Relaxed structures: Si3N4

Biaxial strain was applied to Si3N4 in the (10-10) plane. Positive strain is tensile. The atoms and the rest of the lattice relaxed, so that the only stress is the imposed one.

Si3N4 (P63/m), -2% biaxial strain in the (10-10) plane, relaxed in PBE (VASP):
{"group": "P2_1/m", "cell": {"a": 7.508, "b": 2.867, "c": 7.704, "beta": 119.14}, "sites": [["N", "2e", 0.0265, 0.25, 0.6988], ["N", "2e", 0.3062, 0.25, 0.3364], ["N", "2e", 0.3246, 0.75, 0.0286], ["N", "2e", 0.3348, 0.75, 0.6702], ["Si", "2e", 0.1727, 0.75, 0.7705], ["Si", "2e", 0.2376, 0.75, 0.4142], ["Si", "2e", 0.4039, 0.25, 0.1737]]}

Si3N4 (P63/m), -1% biaxial strain in the (10-10) plane, relaxed in PBE (VASP):
{"group": "P2_1/m", "cell": {"a": 7.584, "b": 2.896, "c": 7.682, "beta": 119.57}, "sites": [["N", "2e", 0.0287, 0.25, 0.6998], ["N", "2e", 0.3026, 0.25, 0.3332], ["N", "2e", 0.3274, 0.75, 0.0297], ["N", "2e", 0.334, 0.75, 0.6684], ["Si", "2e", 0.1739, 0.75, 0.7696], ["Si", "2e", 0.2343, 0.75, 0.4101], ["Si", "2e", 0.4051, 0.25, 0.1743]]}

Si3N4 (P63/m), +1% biaxial strain in the (10-10) plane, relaxed in PBE (VASP):
{"group": "P2_1/m", "cell": {"a": 7.639, "b": 2.955, "c": 7.64, "beta": 119.15}, "sites": [["N", "2e", 0.031, 0.25, 0.7042], ["N", "2e", 0.3003, 0.25, 0.3324], ["N", "2e", 0.331, 0.75, 0.0328], ["N", "2e", 0.3325, 0.75, 0.6674], ["Si", "2e", 0.1744, 0.75, 0.7721], ["Si", "2e", 0.2312, 0.75, 0.407], ["Si", "2e", 0.4078, 0.25, 0.1761]]}

Si3N4 (P63/m), +2% biaxial strain in the (10-10) plane, relaxed in PBE (VASP):
{"group": "P2_1/m", "cell": {"a": 7.618, "b": 2.984, "c": 7.619, "beta": 118.3}, "sites": [["N", "2e", 0.0312, 0.25, 0.7075], ["N", "2e", 0.3012, 0.25, 0.3345], ["N", "2e", 0.3317, 0.75, 0.668], ["N", "2e", 0.332, 0.75, 0.0348], ["Si", "2e", 0.1738, 0.75, 0.7753], ["Si", "2e", 0.2312, 0.75, 0.4077], ["Si", "2e", 0.4094, 0.25, 0.1771]]}

Si3N4 (P63/m), +2% biaxial strain in the (10-10) plane, other dimensions held, relaxed in PBE (VASP):
{"group": "P2_1/m", "cell": {"a": 7.699, "b": 2.984, "c": 7.699, "beta": 119.01}, "sites": [["N", "2e", 0.0324, 0.25, 0.7055], ["N", "2e", 0.2992, 0.25, 0.3328], ["N", "2e", 0.3314, 0.75, 0.0343], ["N", "2e", 0.3325, 0.75, 0.6674], ["Si", "2e", 0.1756, 0.75, 0.7738], ["Si", "2e", 0.2298, 0.75, 0.4069], ["Si", "2e", 0.4078, 0.25, 0.1774]]}
